Relaxed structures: SrCuO2

The outermost plane of Cu on both faces of a (100) film of SrCuO2 was replaced by Co, Ni or Zn. The film has 40 atoms in its cell. They relaxed, at the in-plane lattice that an earlier step gave it.

A (100) film of SrCuO2, about 9 Å thick, relaxed in PBEsol:
40
Lattice="16.0029 0 0 0 3.9172 0 0 0 20.1553" pbc="T T F"
Cu 1.042 0.979 6.375
O 15.184 0.979 6.372
O 0.818 2.938 6.372
Cu 14.961 2.938 6.375
O 2.877 0.979 6.729
Sr 5.088 0.979 6.688
Sr 10.915 2.938 6.688
O 13.126 2.938 6.729
O 7.084 0.979 8.191
Cu 8.993 0.979 8.196
O 10.908 0.979 8.168
Sr 13.491 0.979 8.201
Sr 2.512 2.938 8.201
O 5.095 2.938 8.168
Cu 7.01 2.938 8.196
O 8.919 2.938 8.191
Cu 1.019 0.979 10.078
O 2.89 0.979 10.078
Sr 5.268 0.979 10.078
O 15.157 0.979 10.078
O 0.846 2.938 10.078
Sr 10.734 2.938 10.078
O 13.113 2.938 10.078
Cu 14.983 2.938 10.078
O 7.084 0.979 11.964
Cu 8.993 0.979 11.959
O 10.908 0.979 11.988
Sr 13.491 0.979 11.955
Sr 2.512 2.938 11.955
O 5.095 2.938 11.988
Cu 7.01 2.938 11.959
O 8.919 2.938 11.964
O 2.877 0.979 13.426
O 13.126 2.938 13.426
Sr 5.088 0.979 13.467
Sr 10.915 2.938 13.467
Cu 1.042 0.979 13.78
O 15.184 0.979 13.783
O 0.818 2.938 13.783
Cu 14.961 2.938 13.78

A (100) film of SrCuO2, about 9 Å thick, relaxed in r2SCAN:
40
Lattice="16.0029 0 0 0 3.9172 0 0 0 20.1553" pbc="T T F"
Cu 1.038 0.979 6.328
O 15.177 0.979 6.337
O 0.826 2.938 6.337
Cu 14.965 2.938 6.328
Sr 5.107 0.979 6.628
Sr 10.896 2.938 6.628
O 2.874 0.979 6.698
O 13.129 2.938 6.698
O 7.08 0.979 8.197
Cu 8.986 0.979 8.196
O 10.897 0.979 8.151
Sr 13.478 0.979 8.185
Sr 2.524 2.938 8.185
O 5.106 2.938 8.151
Cu 7.017 2.938 8.196
O 8.923 2.938 8.197
Cu 1.017 0.979 10.078
O 2.883 0.979 10.078
Sr 5.27 0.979 10.078
O 15.154 0.979 10.078
O 0.849 2.938 10.078
Sr 10.733 2.938 10.078
O 13.12 2.938 10.078
Cu 14.986 2.938 10.078
O 7.08 0.979 11.959
Cu 8.986 0.979 11.959
O 10.897 0.979 12.004
Sr 13.478 0.979 11.97
Sr 2.524 2.938 11.97
O 5.106 2.938 12.004
Cu 7.017 2.938 11.959
O 8.923 2.938 11.959
O 2.874 0.979 13.457
Sr 5.107 0.979 13.527
Sr 10.896 2.938 13.527
O 13.129 2.938 13.457
Cu 1.038 0.979 13.827
O 15.177 0.979 13.819
O 0.826 2.938 13.819
Cu 14.965 2.938 13.827

A (100) film of SrCuO2, about 9 Å thick, with Co for the outermost Cu, spin-polarized, relaxed in PBEsol:
40
Lattice="16.0029 0 0 0 3.9172 0 0 0 20.4083" pbc="T T F"
Co 1.03 0.979 6.463
O 15.2 0.979 6.517
O 0.803 2.938 6.517
Co 14.973 2.938 6.463
O 2.801 0.979 6.839
Sr 5.086 0.979 6.806
Sr 10.917 2.938 6.806
O 13.202 2.938 6.839
O 7.076 0.979 8.303
Cu 9 0.979 8.302
O 10.935 0.979 8.273
O 5.068 2.938 8.273
Cu 7.003 2.938 8.302
O 8.927 2.938 8.303
Sr 13.488 0.979 8.37
Sr 2.515 2.938 8.37
Cu 1.012 0.979 10.204
O 2.905 0.979 10.204
Sr 5.304 0.979 10.204
O 15.143 0.979 10.204
O 0.86 2.938 10.204
Sr 10.699 2.938 10.204
O 13.098 2.938 10.204
Cu 14.991 2.938 10.204
Sr 13.488 0.979 12.038
Sr 2.515 2.938 12.038
O 7.076 0.979 12.105
Cu 9 0.979 12.106
O 10.935 0.979 12.135
O 5.068 2.938 12.135
Cu 7.003 2.938 12.106
O 8.927 2.938 12.105
O 2.801 0.979 13.569
Sr 5.086 0.979 13.603
Sr 10.917 2.938 13.603
O 13.202 2.938 13.569
Co 1.03 0.979 13.945
O 15.2 0.979 13.892
O 0.803 2.938 13.892
Co 14.973 2.938 13.945

A (100) film of SrCuO2, about 9 Å thick, with Co for the outermost Cu, spin-polarized, relaxed in r2SCAN (doubtful):
40
Lattice="16.0029 0 0 0 3.9172 0 0 0 20.4083" pbc="T T F"
Co 1.044 0.979 6.351
O 15.179 0.979 6.418
O 0.824 2.938 6.418
Co 14.959 2.938 6.351
O 2.816 0.979 6.82
Sr 5.123 0.979 6.757
Sr 10.88 2.938 6.757
O 13.187 2.938 6.82
O 7.073 0.979 8.312
Cu 8.993 0.979 8.308
O 10.928 0.979 8.262
O 5.075 2.938 8.262
Cu 7.009 2.938 8.308
O 8.93 2.938 8.312
Sr 13.463 0.979 8.357
Sr 2.54 2.938 8.357
Cu 1.017 0.979 10.204
O 2.906 0.979 10.204
Sr 5.311 0.979 10.204
O 15.143 0.979 10.204
O 0.859 2.938 10.204
Sr 10.692 2.938 10.204
O 13.096 2.938 10.204
Cu 14.986 2.938 10.204
O 7.073 0.979 12.097
Cu 8.993 0.979 12.1
O 10.928 0.979 12.146
Sr 13.463 0.979 12.051
Sr 2.54 2.938 12.051
O 5.075 2.938 12.146
Cu 7.009 2.938 12.1
O 8.93 2.938 12.097
O 2.816 0.979 13.588
O 13.187 2.938 13.588
Sr 5.123 0.979 13.651
Sr 10.88 2.938 13.651
O 15.179 0.979 13.99
O 0.824 2.938 13.99
Co 1.044 0.979 14.058
Co 14.959 2.938 14.058

A (100) film of SrCuO2, about 9 Å thick, with Ni for the outermost Cu, spin-polarized, relaxed in PBEsol:
40
Lattice="16.0029 0 0 0 3.9172 0 0 0 20.4083" pbc="T T F"
Ni 1.041 0.979 6.54
O 15.224 0.979 6.527
O 0.779 2.938 6.527
Ni 14.962 2.938 6.54
O 2.843 0.979 6.847
Sr 5.082 0.979 6.807
Sr 10.92 2.938 6.807
O 13.159 2.938 6.847
O 7.081 0.979 8.309
Cu 8.995 0.979 8.312
O 10.917 0.979 8.287
O 5.086 2.938 8.287
Cu 7.008 2.938 8.312
O 8.922 2.938 8.309
Sr 13.481 0.979 8.352
Sr 2.522 2.938 8.352
Cu 1.018 0.979 10.204
O 2.9 0.979 10.204
Sr 5.29 0.979 10.204
O 15.151 0.979 10.204
O 0.852 2.938 10.204
Sr 10.713 2.938 10.204
O 13.103 2.938 10.204
Cu 14.985 2.938 10.204
O 7.081 0.979 12.1
Cu 8.995 0.979 12.097
O 10.917 0.979 12.121
Sr 13.481 0.979 12.056
Sr 2.522 2.938 12.056
O 5.086 2.938 12.121
Cu 7.008 2.938 12.097
O 8.922 2.938 12.1
O 2.843 0.979 13.561
Sr 5.082 0.979 13.602
Sr 10.92 2.938 13.602
O 13.159 2.938 13.561
Ni 1.041 0.979 13.868
O 15.224 0.979 13.881
O 0.779 2.938 13.881
Ni 14.962 2.938 13.868

A (100) film of SrCuO2, about 9 Å thick, with Ni for the outermost Cu, spin-polarized, relaxed in r2SCAN (doubtful):
40
Lattice="16.0029 0 0 0 3.9172 0 0 0 20.4083" pbc="T T F"
Ni 1.043 0.979 6.391
O 15.214 0.979 6.427
O 0.789 2.938 6.427
Ni 14.96 2.938 6.391
O 2.824 0.979 6.836
Sr 5.119 0.979 6.762
Sr 10.884 2.938 6.762
O 13.179 2.938 6.836
O 7.074 0.979 8.318
Cu 8.992 0.979 8.316
O 10.923 0.979 8.269
Sr 13.478 0.979 8.338
Sr 2.525 2.938 8.338
O 5.08 2.938 8.269
Cu 7.011 2.938 8.316
O 8.929 2.938 8.318
Cu 1.012 0.979 10.204
O 2.893 0.979 10.204
Sr 5.293 0.979 10.204
O 15.145 0.979 10.204
O 0.858 2.938 10.204
Sr 10.709 2.938 10.204
O 13.11 2.938 10.204
Cu 14.99 2.938 10.204
O 7.074 0.979 12.09
Cu 8.992 0.979 12.092
O 10.923 0.979 12.14
Sr 13.478 0.979 12.07
Sr 2.525 2.938 12.07
O 5.08 2.938 12.14
Cu 7.011 2.938 12.092
O 8.929 2.938 12.09
O 2.824 0.979 13.572
Sr 5.119 0.979 13.646
Sr 10.884 2.938 13.646
O 13.179 2.938 13.572
Ni 1.043 0.979 14.018
O 15.214 0.979 13.981
O 0.789 2.938 13.981
Ni 14.96 2.938 14.018

A (100) film of SrCuO2, about 9 Å thick, with Zn for the outermost Cu, spin-polarized, relaxed in PBEsol:
40
Lattice="16.0029 0 0 0 3.9172 0 0 0 20.4083" pbc="T T F"
Zn 1.089 0.979 6.312
Zn 14.914 2.938 6.312
O 15.118 0.979 6.365
O 0.885 2.938 6.365
Sr 5.156 0.979 6.805
Sr 10.847 2.938 6.805
O 2.949 0.979 6.911
O 13.054 2.938 6.911
O 10.882 0.979 8.305
Sr 13.472 0.979 8.297
Sr 2.531 2.938 8.297
O 5.121 2.938 8.305
O 7.085 0.979 8.38
Cu 8.982 0.979 8.38
Cu 7.02 2.938 8.38
O 8.918 2.938 8.38
Cu 1.02 0.979 10.204
O 2.872 0.979 10.204
Sr 5.238 0.979 10.204
O 15.16 0.979 10.204
O 0.843 2.938 10.204
Sr 10.765 2.938 10.204
O 13.13 2.938 10.204
Cu 14.983 2.938 10.204
O 7.085 0.979 12.028
Cu 8.982 0.979 12.028
Cu 7.02 2.938 12.028
O 8.918 2.938 12.028
O 10.882 0.979 12.103
Sr 13.472 0.979 12.111
Sr 2.531 2.938 12.111
O 5.121 2.938 12.103
O 2.949 0.979 13.498
O 13.054 2.938 13.498
Sr 5.156 0.979 13.603
Sr 10.847 2.938 13.603
O 15.118 0.979 14.043
O 0.885 2.938 14.043
Zn 1.089 0.979 14.097
Zn 14.914 2.938 14.097

A (100) film of SrCuO2, about 9 Å thick, with Zn for the outermost Cu, spin-polarized, relaxed in r2SCAN:
40
Lattice="16.0029 0 0 0 3.9172 0 0 0 20.4083" pbc="T T F"
Zn 1.092 0.979 6.264
O 15.121 0.979 6.328
O 0.882 2.938 6.328
Zn 14.911 2.938 6.264
Sr 5.174 0.979 6.757
Sr 10.829 2.938 6.757
O 2.948 0.979 6.871
O 13.055 2.938 6.871
O 10.876 0.979 8.295
Sr 13.466 0.979 8.276
Sr 2.537 2.938 8.276
O 5.127 2.938 8.295
O 7.084 0.979 8.381
Cu 8.979 0.979 8.38
Cu 7.024 2.938 8.38
O 8.919 2.938 8.381
Cu 1.016 0.979 10.204
O 2.863 0.979 10.204
Sr 5.237 0.979 10.204
O 15.158 0.979 10.204
O 0.845 2.938 10.204
Sr 10.766 2.938 10.204
O 13.14 2.938 10.204
Cu 14.987 2.938 10.204
O 7.084 0.979 12.027
Cu 8.979 0.979 12.028
Cu 7.024 2.938 12.028
O 8.919 2.938 12.027
O 10.876 0.979 12.113
Sr 13.466 0.979 12.132
Sr 2.537 2.938 12.132
O 5.127 2.938 12.113
O 2.948 0.979 13.538
O 13.055 2.938 13.538
Sr 5.174 0.979 13.652
Sr 10.829 2.938 13.652
Zn 1.092 0.979 14.144
O 15.121 0.979 14.08
O 0.882 2.938 14.08
Zn 14.911 2.938 14.144
